Relaxed structures: SiC

The amount of Cl in SiC was varied, by putting it in place of one C atom (site 3 of 8) in cells of 64 and 16 atoms. In each cell the atoms and the lattice relaxed.

SiC (R3m), relaxed in AM05 (Quantum ESPRESSO):
{"group": "R3m", "cell": {"a": 3.083, "c": 60.478}, "sites": [["C", "3a", 0, 0, 0.0308], ["C", "3a", 0, 0, 0.1142], ["C", "3a", 0, 0, 0.2391], ["C", "3a", 0, 0, 0.3225], ["C", "3a", 0, 0, 0.4892], ["C", "3a", 0, 0, 0.6143], ["C", "3a", 0, 0, 0.7393], ["C", "3a", 0, 0, 0.8642], ["Si", "3a", 0, 0, 0.083], ["Si", "3a", 0, 0, 0.2079], ["Si", "3a", 0, 0, 0.2913], ["Si", "3a", 0, 0, 0.4579], ["Si", "3a", 0, 0, 0.5829], ["Si", "3a", 0, 0, 0.7079], ["Si", "3a", 0, 0, 0.8329], ["Si", "3a", 0, 0, 0.9996]]}

SiC (R3m), relaxed in SG4 (VASP):
{"group": "R3m", "cell": {"a": 3.072, "c": 60.261}, "sites": [["C", "3a", 0, 0, 0.0308], ["C", "3a", 0, 0, 0.1142], ["C", "3a", 0, 0, 0.2391], ["C", "3a", 0, 0, 0.3225], ["C", "3a", 0, 0, 0.4892], ["C", "3a", 0, 0, 0.6143], ["C", "3a", 0, 0, 0.7393], ["C", "3a", 0, 0, 0.8642], ["Si", "3a", 0, 0, 0.083], ["Si", "3a", 0, 0, 0.2079], ["Si", "3a", 0, 0, 0.2913], ["Si", "3a", 0, 0, 0.4579], ["Si", "3a", 0, 0, 0.5829], ["Si", "3a", 0, 0, 0.7079], ["Si", "3a", 0, 0, 0.8329], ["Si", "3a", 0, 0, 0.9996]]}

SiC (R3m), relaxed in HSEsol (our DFT code):
{"group": "R3m", "cell": {"a": 3.064, "c": 60.098}, "sites": [["C", "3a", 0, 0, 0.1358], ["C", "3a", 0, 0, 0.2607], ["C", "3a", 0, 0, 0.3857], ["C", "3a", 0, 0, 0.5108], ["C", "3a", 0, 0, 0.6775], ["C", "3a", 0, 0, 0.7609], ["C", "3a", 0, 0, 0.8858], ["C", "3a", 0, 0, 0.9692], ["Si", "3a", 0, 0, 0.0004], ["Si", "3a", 0, 0, 0.1671], ["Si", "3a", 0, 0, 0.2921], ["Si", "3a", 0, 0, 0.4171], ["Si", "3a", 0, 0, 0.5421], ["Si", "3a", 0, 0, 0.7087], ["Si", "3a", 0, 0, 0.7921], ["Si", "3a", 0, 0, 0.917]]}

Cl substituting for C (site 3 of 8) in SiC (R3m), 3.12% Cl, spin-polarized, relaxed in r2SCAN (our DFT code) (doubtful: the cell, or its vacuum, may be too small for this result):
{"group": "R3m", "cell": {"a": 6.195, "c": 60.884}, "sites": [["C", "3a", 0, 0, 0.0118], ["C", "3a", 0, 0, 0.1769], ["C", "3a", 0, 0, 0.386], ["C", "3a", 0, 0, 0.4688], ["C", "3a", 0, 0, 0.6362], ["C", "3a", 0, 0, 0.7607], ["C", "3a", 0, 0, 0.8853], ["C", "9b", 0.0002, 0.5001, 0.3862], ["C", "9b", 0.0003, 0.5001, 0.8845], ["C", "9b", 0.0055, 0.5027, 0.6369], ["C", "9b", 0.1667, 0.3334, 0.094], ["C", "9b", 0.1668, 0.3335, 0.8021], ["C", "9b", 0.1671, 0.3342, 0.5099], ["C", "9b", 0.1673, 0.3345, 0.3447], ["C", "9b", 0.1719, 0.3439, 0.595], ["Cl", "3a", 0, 0, 0.2616], ["Si", "3a", 0, 0, 0.0428], ["Si", "3a", 0, 0, 0.2079], ["Si", "3a", 0, 0, 0.2994], ["Si", "3a", 0, 0, 0.4171], ["Si", "3a", 0, 0, 0.4997], ["Si", "3a", 0, 0, 0.6678], ["Si", "3a", 0, 0, 0.7918], ["Si", "3a", 0, 0, 0.9169], ["Si", "9b", 0.0002, 0.5001, 0.4172], ["Si", "9b", 0.0002, 0.5001, 0.2928], ["Si", "9b", 0.0013, 0.5006, 0.6684], ["Si", "9b", 0.1668, 0.3336, 0.1251], ["Si", "9b", 0.167, 0.3341, 0.3759], ["Si", "9b", 0.1673, 0.3346, 0.833], ["Si", "9b", 0.1682, 0.3364, 0.5406], ["Si", "9b", 0.2082, 0.4163, 0.2474]]}

Cl substituting for C (site 3 of 8) in SiC (R3m), 3.12% Cl, spin-polarized, relaxed in PBEsol (our DFT code) (doubtful: the cell, or its vacuum, may be too small for this result):
{"group": "R3m", "cell": {"a": 6.194, "c": 60.865}, "sites": [["C", "3a", 0, 0, 0.1146], ["C", "3a", 0, 0, 0.2393], ["C", "3a", 0, 0, 0.3638], ["C", "3a", 0, 0, 0.5312], ["C", "3a", 0, 0, 0.614], ["C", "3a", 0, 0, 0.8231], ["C", "3a", 0, 0, 0.9882], ["C", "9b", 0.0001, 0.5001, 0.2393], ["C", "9b", 0.0002, 0.5001, 0.5312], ["C", "9b", 0.0009, 0.5004, 0.8234], ["C", "9b", 0.001, 0.5005, 0.9886], ["C", "9b", 0.0104, 0.5052, 0.7383], ["C", "9b", 0.1668, 0.3335, 0.9472], ["C", "9b", 0.1669, 0.3339, 0.4489], ["C", "9b", 0.1695, 0.3389, 0.6964], ["Cl", "3a", 0, 0, 0.7383], ["Si", "3a", 0, 0, 0.0831], ["Si", "3a", 0, 0, 0.2082], ["Si", "3a", 0, 0, 0.3322], ["Si", "3a", 0, 0, 0.5003], ["Si", "3a", 0, 0, 0.5829], ["Si", "3a", 0, 0, 0.7007], ["Si", "3a", 0, 0, 0.7922], ["Si", "3a", 0, 0, 0.9572], ["Si", "9b", 0.0003, 0.5001, 0.2082], ["Si", "9b", 0.0008, 0.5004, 0.9575], ["Si", "9b", 0.0013, 0.5006, 0.5003], ["Si", "9b", 0.003, 0.5015, 0.7927], ["Si", "9b", 0.0813, 0.5407, 0.086], ["Si", "9b", 0.1667, 0.3335, 0.9162], ["Si", "9b", 0.1669, 0.3337, 0.0405], ["Si", "9b", 0.1674, 0.3349, 0.6649]]}

Cl substituting for C (site 3 of 8) in SiC (R3m), 12.5% Cl, relaxed in r2SCAN (our DFT code) (doubtful: the result may have an error that comes from the set-up or the analysis):
16
Lattice="-1.5415 2.6699 0 1.5415 2.6699 0 -1.5415 -0.89 -23.0419" pbc="T T T"
Si -1.541 2.67 -21.169
C -1.541 0.89 -20.547
Si -1.541 0.89 -18.651
Cl -1.541 2.67 -15.248
Si -1.541 2.67 -13.217
C 0 1.78 -12.605
Si 0 1.78 -10.709
C 0 3.56 -10.086
Si 0 3.56 -8.194
C -1.541 2.67 -7.571
Si -1.541 2.67 -5.679
C 0 1.78 -5.059
Si 0 1.78 -3.162
C -1.541 2.67 -2.534
Si -1.541 2.67 -0.642
C 0 3.56 -0.021

Cl substituting for C (site 3 of 8) in SiC (R3m), 12.5% Cl, relaxed in PBEsol (our DFT code) (doubtful: the result may have an error that comes from the set-up or the analysis):
16
Lattice="-1.54 2.6674 0 1.54 2.6674 0 -1.54 -0.8891 -23.0411" pbc="T T T"
Si -1.54 2.667 -21.167
C -1.54 0.889 -20.544
Si -1.54 0.889 -18.65
Cl -1.54 2.667 -15.253
Si -1.54 2.667 -13.218
C 0 1.778 -12.606
Si 0 1.778 -10.71
C 0 3.556 -10.086
Si 0 3.556 -8.194
C -1.54 2.667 -7.57
Si -1.54 2.667 -5.679
C 0 1.778 -5.058
Si 0 1.778 -3.161
C -1.54 2.667 -2.533
Si -1.54 2.667 -0.642
C 0 3.556 -0.019

Cl substituting for C (site 3 of 8) in SiC (R3m), 12.5% Cl, relaxed in AM05 (Quantum ESPRESSO) (doubtful: the result may have an error that comes from the set-up or the analysis):
16
Lattice="-1.5423 2.6714 0 1.5423 2.6714 0 -1.5423 -0.8905 -23.0842" pbc="T T T"
Si -1.542 2.671 -21.212
C -1.542 0.89 -20.589
Si -1.542 0.89 -18.692
Cl -1.542 2.671 -15.273
Si -1.542 2.671 -13.237
C 0 1.781 -12.624
Si 0 1.781 -10.726
C 0 3.562 -10.102
Si 0 3.562 -8.207
C -1.542 2.671 -7.583
Si -1.542 2.671 -5.689
C 0 1.781 -5.067
Si 0 1.781 -3.169
C -1.542 2.671 -2.54
Si -1.542 2.671 -0.646
C 0 3.562 -0.023

Cl substituting for C (site 3 of 8) in SiC (R3m), 12.5% Cl, relaxed in SG4 (VASP) (doubtful: the result may have an error that comes from the set-up or the analysis):
16
Lattice="-1.5359 2.6602 0 1.5359 2.6602 0 -1.5359 -0.8867 -22.968" pbc="T T T"
Si -1.536 2.66 -21.096
C -1.536 0.887 -20.473
Si -1.536 0.887 -18.585
Cl -1.536 2.66 -15.211
Si -1.536 2.66 -13.181
C 0 1.773 -12.57
Si 0 1.773 -10.68
C 0 3.547 -10.057
Si 0 3.547 -8.17
C -1.536 2.66 -7.548
Si -1.536 2.66 -5.661
C 0 1.773 -5.041
Si 0 1.773 -3.15
C -1.536 2.66 -2.523
Si -1.536 2.66 -0.637
C 0 3.547 -0.015

Cl substituting for C (site 3 of 8) in SiC (R3m), 12.5% Cl, relaxed in HSE06 (our DFT code) (doubtful: the result may have an error that comes from the set-up or the analysis):
16
Lattice="-1.5393 2.6662 0 1.5393 2.6662 0 -1.5393 -0.8887 -23.0197" pbc="T T T"
Si -1.539 2.666 -21.156
C -1.539 0.889 -20.535
Si -1.539 0.889 -18.642
Cl -1.539 2.666 -15.225
Si -1.539 2.666 -13.197
C 0 1.777 -12.586
Si 0 1.777 -10.693
C 0 3.555 -10.072
Si 0 3.555 -8.183
C -1.539 2.666 -7.561
Si -1.539 2.666 -5.673
C 0 1.777 -5.054
Si 0 1.777 -3.161
C -1.539 2.666 -2.535
Si -1.539 2.666 -0.647
C 0 3.555 -0.027
